Relaxed structures: Zn3Al2Zr3N8

In Zn3Al2Zr3N8, one N atom in 16 (site 5 of 6) was replaced by C, P or S. All runs used one cell of 32 atoms, in which the atoms and the lattice relaxed.

Zn3Al2Zr3N8 (Cm), relaxed in r2SCAN:
{"group": "Cm", "cell": {"a": 11.369, "b": 6.853, "c": 5.278, "beta": 90.08}, "sites": [["Al", "2a", 0.1631, 0.5, 0.9986], ["Al", "2a", 0.3242, 0, 0.508], ["N", "2a", 0.1625, 0.5, 0.6437], ["N", "2a", 0.1703, 0, 0.6122], ["N", "2a", 0.3283, 0.5, 0.1068], ["N", "2a", 0.3361, 0, 0.1474], ["N", "4b", 0.0923, 0.2677, 0.1124], ["N", "4b", 0.4073, 0.235, 0.6135], ["Zn", "2a", 0.1648, 0, 0.9896], ["Zn", "4b", 0.0911, 0.2444, 0.5022], ["Zr", "2a", 0.3257, 0.5, 0.5151], ["Zr", "4b", 0.4218, 0.2415, 0.0112]]}

Zn3Al2Zr3N8 (Cm), relaxed in PBEsol:
{"group": "Cm", "cell": {"a": 11.317, "b": 6.837, "c": 5.252, "beta": 90.03}, "sites": [["Al", "2a", 0.163, 0.5, 0.999], ["Al", "2a", 0.324, 0, 0.5089], ["N", "2a", 0.1618, 0.5, 0.6415], ["N", "2a", 0.1689, 0, 0.6129], ["N", "2a", 0.329, 0.5, 0.1069], ["N", "2a", 0.336, 0, 0.1458], ["N", "4b", 0.0928, 0.2662, 0.1134], ["N", "4b", 0.4077, 0.2357, 0.6132], ["Zn", "2a", 0.1647, 0, 0.9903], ["Zn", "4b", 0.0907, 0.2445, 0.5023], ["Zr", "2a", 0.3261, 0.5, 0.5147], ["Zr", "4b", 0.422, 0.242, 0.0111]]}

Zn3Al2Zr3N8 (Cm), relaxed in r2SCAN+rVV10:
{"group": "Cm", "cell": {"a": 11.333, "b": 6.846, "c": 5.26, "beta": 90.05}, "sites": [["Al", "2a", 0.1632, 0.5, 0.9989], ["Al", "2a", 0.324, 0, 0.5081], ["N", "2a", 0.1619, 0.5, 0.6433], ["N", "2a", 0.1697, 0, 0.6126], ["N", "2a", 0.3285, 0.5, 0.1059], ["N", "2a", 0.3359, 0, 0.1469], ["N", "4b", 0.0929, 0.2675, 0.1129], ["N", "4b", 0.4074, 0.2348, 0.6125], ["Zn", "2a", 0.1647, 0, 0.9907], ["Zn", "4b", 0.0908, 0.2444, 0.5027], ["Zr", "2a", 0.3257, 0.5, 0.5151], ["Zr", "4b", 0.422, 0.2415, 0.0112]]}

C substituting for N (site 5 of 6) in Zn3Al2Zr3N8 (Cm), 1 in 16, spin-polarized, relaxed in r2SCAN:
32
Lattice="0 -6.8588 0 -5.7252 3.4294 -5.2635 5.7303 3.4294 -5.2687" pbc="T T T"
Zn 1.01 -1.705 -7.89
Zn 1.01 1.705 -7.89
Al -2.03 3.429 -7.852
Zr -1.98 0 -7.817
N -1.086 -1.835 -7.301
C 1.908 0 -7.33
N -1.086 1.835 -7.301
N 1.859 3.429 -7.142
Al 1.878 -3.429 -5.266
Al -3.852 0 -5.279
Zn 1.866 0 -5.263
Zn -3.832 3.429 -5.3
Zr -0.877 -1.769 -5.213
Zr 4.834 -1.656 -5.214
Zr 4.834 1.656 -5.214
Zr -0.877 1.769 -5.213
N 3.765 -3.429 -4.713
N 1.065 -1.845 -4.663
N -4.68 -1.582 -4.681
N -1.966 0 -4.707
N -4.68 1.582 -4.681
N 1.065 1.845 -4.663
N -1.851 -3.429 -4.508
N 3.844 0 -4.503
Al -1.948 -3.429 -2.6
Zn 1.056 -1.676 -2.606
Zr -2.003 0 -2.553
Zn 1.056 1.676 -2.606
N -1.029 -5.058 -2.046
N -1.029 -1.801 -2.046
N 1.949 0 -2.034
N 1.885 -3.429 -1.887

C substituting for N (site 5 of 6) in Zn3Al2Zr3N8 (Cm), 1 in 16, spin-polarized, relaxed in PBEsol (doubtful):
32
Lattice="0 -6.7851 0 -5.7107 3.3926 -5.2763 5.7122 3.3926 -5.2777" pbc="T T T"
Zn 0.979 -1.669 -7.927
Zn 0.979 1.669 -7.927
Al -2.017 3.393 -7.862
Zr -1.987 0 -7.849
N -1.069 -1.799 -7.31
C 1.915 0 -7.307
N -1.069 1.799 -7.31
N 1.819 3.393 -7.162
Al 1.863 -3.393 -5.272
Al -3.843 0 -5.287
Zn 1.878 0 -5.306
Zn -3.816 3.393 -5.317
Zr -0.867 -1.739 -5.227
Zr 4.818 -1.643 -5.236
Zr 4.818 1.643 -5.236
Zr -0.867 1.739 -5.227
N 3.749 -3.393 -4.722
N -4.671 -1.583 -4.685
N -1.965 0 -4.698
N -4.671 1.583 -4.685
N 1.061 -1.812 -4.65
N 1.061 1.812 -4.65
N -1.844 -3.393 -4.53
N 3.848 0 -4.499
Al -1.943 -3.393 -2.614
Zn 1.047 -1.653 -2.615
Zr -2.009 0 -2.567
Zn 1.047 1.653 -2.615
N -1.018 -5.016 -2.053
N -1.018 -1.769 -2.053
N 1.946 0 -2.026
N 1.869 -3.393 -1.885

C substituting for N (site 5 of 6) in Zn3Al2Zr3N8 (Cm), 1 in 16, spin-polarized, relaxed in r2SCAN+rVV10:
32
Lattice="0 -6.9104 0 -5.698 3.4552 -5.2096 5.6995 3.4552 -5.2109" pbc="T T T"
Zn 1.025 -1.73 -7.78
Zn 1.025 1.73 -7.78
Al -2.038 3.455 -7.773
Zr -1.954 0 -7.721
C 1.859 0 -7.289
N -1.095 -1.863 -7.24
N -1.095 1.863 -7.24
N 1.865 3.455 -7.074
Al 1.877 -3.455 -5.208
Zr -0.88 -1.79 -5.156
Al -3.832 0 -5.224
Zn 1.832 0 -5.152
Zr -0.88 1.79 -5.156
Zn -3.823 3.455 -5.236
Zr 4.812 -1.666 -5.142
Zr 4.812 1.666 -5.142
N 3.76 -3.455 -4.665
N -1.942 0 -4.685
N 1.07 -1.858 -4.626
N -4.643 -1.589 -4.635
N -4.643 1.589 -4.635
N 1.07 1.858 -4.626
N -1.849 -3.455 -4.462
N 3.802 0 -4.479
Al -1.95 -3.455 -2.561
Zn 1.045 -1.696 -2.569
Zn 1.045 1.696 -2.569
Zr -1.976 0 -2.522
N -1.028 -5.087 -2.028
N -1.028 -1.823 -2.028
N 1.911 0 -2.021
N 1.87 -3.455 -1.886

P substituting for N (site 5 of 6) in Zn3Al2Zr3N8 (Cm), 1 in 16, relaxed in r2SCAN:
32
Lattice="0 -6.9684 0 -5.7032 3.4842 -5.3749 5.6539 3.4842 -5.3223" pbc="T T T"
Zn 0.84 1.973 -8.129
Zn 0.84 4.996 -8.129
Zr -1.892 0 -7.963
Al -2.087 3.484 -7.957
N -1.147 -1.913 -7.406
P 1.638 0 -7.379
N -1.147 1.913 -7.406
N 1.847 3.484 -7.207
Al -3.811 0 -5.44
Zn -3.828 3.484 -5.411
Al 1.857 -3.484 -5.301
Zr -0.86 -1.793 -5.319
Zr 4.732 -1.663 -5.305
Zr 4.732 1.663 -5.305
Zr -0.86 1.793 -5.319
Zn 1.824 0 -5.092
N -4.682 -1.559 -4.851
N -4.682 1.559 -4.851
N 3.754 -3.484 -4.757
N -1.939 0 -4.777
N 1.038 -1.921 -4.656
N 1.038 1.921 -4.656
N -1.825 -3.484 -4.619
N 3.801 0 -4.503
Al -1.821 -3.484 -2.719
Zn 1.058 -5.234 -2.616
Zn 1.058 -1.735 -2.616
Zr -1.959 0 -2.621
N -1.033 -5.127 -2.087
N -1.033 -1.841 -2.087
N 1.861 0 -2.045
N 1.949 -3.484 -1.933

P substituting for N (site 5 of 6) in Zn3Al2Zr3N8 (Cm), 1 in 16, relaxed in PBEsol:
32
Lattice="0 -6.9686 0 -5.6709 3.4843 -5.3683 5.5833 3.4843 -5.2747" pbc="T T T"
Zn 0.8 1.992 -8.094
Zn 0.8 4.977 -8.094
Zr -1.862 0 -7.931
Al -2.118 3.484 -7.921
N -1.171 -1.923 -7.375
N -1.171 1.923 -7.375
P 1.523 0 -7.322
N 1.805 3.484 -7.171
Al -3.78 0 -5.431
Zn -3.813 3.484 -5.389
Al 1.834 -3.484 -5.259
Zr -0.863 -1.79 -5.303
Zr 4.673 -1.663 -5.261
Zr 4.673 1.663 -5.261
Zr -0.863 1.79 -5.303
Zn 1.782 0 -5.044
N -4.641 -1.566 -4.841
N -1.916 0 -4.759
N -4.641 1.566 -4.841
N 3.728 -3.484 -4.716
N -1.832 -3.484 -4.609
N 1.025 -1.916 -4.621
N 1.025 1.916 -4.621
N 3.745 0 -4.477
Al -1.844 -3.484 -2.704
Zn 1.036 -5.222 -2.596
Zn 1.036 -1.747 -2.596
Zr -1.927 0 -2.617
N -1.043 -5.123 -2.077
N -1.043 -1.846 -2.077
N 1.792 0 -2.02
N 1.933 -3.484 -1.936

P substituting for N (site 5 of 6) in Zn3Al2Zr3N8 (Cm), 1 in 16, relaxed in r2SCAN+rVV10:
32
Lattice="0 -6.9772 0 -5.6767 3.4886 -5.3691 5.6053 3.4886 -5.2929" pbc="T T T"
Zn 0.818 1.987 -8.104
Zn 0.818 4.991 -8.104
Zr -1.871 0 -7.94
Al -2.105 3.489 -7.936
N -1.162 -1.927 -7.389
N -1.162 1.927 -7.389
P 1.567 0 -7.342
N 1.82 3.489 -7.179
Al -3.786 0 -5.432
Zn -3.815 3.489 -5.396
Al 1.843 -3.489 -5.274
Zr -0.86 -1.798 -5.308
Zr 4.692 -1.662 -5.277
Zr 4.692 1.662 -5.277
Zr -0.86 1.798 -5.308
Zn 1.794 0 -5.059
N -4.648 -1.559 -4.845
N -1.923 0 -4.77
N -4.648 1.559 -4.845
N 3.734 -3.489 -4.736
N -1.83 -3.489 -4.607
N 1.033 -1.926 -4.634
N 1.033 1.926 -4.634
N 3.76 0 -4.483
Al -1.835 -3.489 -2.711
Zn 1.044 -5.23 -2.602
Zn 1.044 -1.747 -2.602
Zr -1.937 0 -2.616
N -1.039 -5.125 -2.085
N -1.039 -1.852 -2.085
N 1.818 0 -2.033
N 1.938 -3.489 -1.928

S substituting for N (site 5 of 6) in Zn3Al2Zr3N8 (Cm), 1 in 16, relaxed in r2SCAN:
32
Lattice="0 -6.8922 0 -5.6976 3.4461 -5.3426 5.7395 3.4461 -5.3873" pbc="T T T"
Zn 0.904 1.974 -8.15
Zn 0.904 4.918 -8.15
Zr -1.89 0 -7.958
Al -1.992 3.446 -8.01
N -1.033 -1.891 -7.452
N -1.033 1.891 -7.452
S 1.872 0 -7.439
N 1.935 3.446 -7.235
Zr -0.87 -1.737 -5.353
Zr 4.811 -1.675 -5.361
Al -3.815 0 -5.378
Zr -0.87 1.737 -5.353
Zr 4.811 1.675 -5.361
Zn -3.806 3.446 -5.43
Al 1.887 -3.446 -5.34
Zn 1.852 0 -5.065
N 3.757 -3.446 -4.76
N -4.679 -1.574 -4.782
N -4.679 1.574 -4.782
N 1.049 -1.867 -4.718
N -1.983 0 -4.686
N 1.049 1.867 -4.718
N -1.825 -3.446 -4.634
N 3.848 0 -4.592
Al -1.716 -3.446 -2.758
Zn 1.079 -5.176 -2.64
Zn 1.079 -1.716 -2.64
Zr -1.933 0 -2.586
N -0.992 -5.044 -2.078
N -0.992 -1.848 -2.078
N 1.951 0 -2.102
N 1.949 -3.446 -1.906

S substituting for N (site 5 of 6) in Zn3Al2Zr3N8 (Cm), 1 in 16, relaxed in PBEsol:
32
Lattice="0 -6.8718 0 -5.6725 3.4359 -5.3245 5.7073 3.4359 -5.3616" pbc="T T T"
Zn 0.894 1.968 -8.119
Zn 0.894 4.903 -8.119
Al -1.99 3.436 -7.975
Zr -1.88 0 -7.93
N -1.029 -1.879 -7.417
S 1.844 0 -7.402
N -1.029 1.879 -7.417
N 1.921 3.436 -7.213
Al -3.798 0 -5.362
Zn -3.8 3.436 -5.407
Al 1.874 -3.436 -5.314
Zr -0.871 -1.732 -5.328
Zr 4.785 -1.676 -5.337
Zr -0.871 1.732 -5.328
Zr 4.785 1.676 -5.337
Zn 1.839 0 -5.048
N -4.652 -1.58 -4.762
N -4.652 1.58 -4.762
N 3.74 -3.436 -4.728
N 1.042 -1.853 -4.693
N -1.964 0 -4.674
N 1.042 1.853 -4.693
N -1.825 -3.436 -4.625
N 3.827 0 -4.579
Al -1.711 -3.436 -2.744
Zn 1.067 -5.162 -2.631
Zn 1.067 -1.71 -2.631
Zr -1.915 0 -2.579
N -0.985 -5.035 -2.069
N -0.985 -1.837 -2.069
N 1.925 0 -2.087
N 1.93 -3.436 -1.913

S substituting for N (site 5 of 6) in Zn3Al2Zr3N8 (Cm), 1 in 16, relaxed in r2SCAN+rVV10:
32
Lattice="0 -6.8842 0 -5.6805 3.4421 -5.3303 5.7176 3.4421 -5.37" pbc="T T T"
Zn 0.899 1.974 -8.127
Zn 0.899 4.911 -8.127
Al -1.993 3.442 -7.988
Zr -1.884 0 -7.939
N -1.034 -1.89 -7.436
S 1.854 0 -7.415
N -1.034 1.89 -7.436
N 1.924 3.442 -7.214
Al -3.802 0 -5.365
Zn -3.798 3.442 -5.413
Al 1.879 -3.442 -5.323
Zr -0.868 -1.735 -5.339
Zr 4.794 -1.672 -5.343
Zr -0.868 1.735 -5.339
Zr 4.794 1.672 -5.343
Zn 1.84 0 -5.046
N -4.658 -1.575 -4.77
N -4.658 1.575 -4.77
N 3.745 -3.442 -4.749
N 1.048 -1.865 -4.702
N -1.975 0 -4.676
N 1.048 1.865 -4.702
N -1.825 -3.442 -4.624
N 3.83 0 -4.579
Al -1.715 -3.442 -2.751
Zn 1.072 -5.168 -2.631
Zn 1.072 -1.716 -2.631
Zr -1.923 0 -2.579
N -0.989 -5.036 -2.075
N -0.989 -1.848 -2.075
N 1.936 0 -2.094
N 1.938 -3.442 -1.903
